Relaxed structures: BaCaZr2O6

In BaCaZr2O6, every Ba atom was replaced by Sr or Pb. Each began in the structure of BaCaZr2O6, and the atoms and the lattice relaxed within its symmetry.

SrCaZr2O6 (P4/mmm), held on the lattice of BaCaZr2O6, relaxed in PBE (GPAW):
{"group": "P4/mmm", "cell": {"a": 4.176, "c": 8.348}, "sites": [["Ca", "1d", 0.5, 0.5, 0.5], ["O", "1a", 0, 0, 0], ["O", "1b", 0, 0, 0.5], ["O", "4i", 0, 0.5, 0.2541], ["Sr", "1c", 0.5, 0.5, 0], ["Zr", "2g", 0, 0, 0.2524]]}
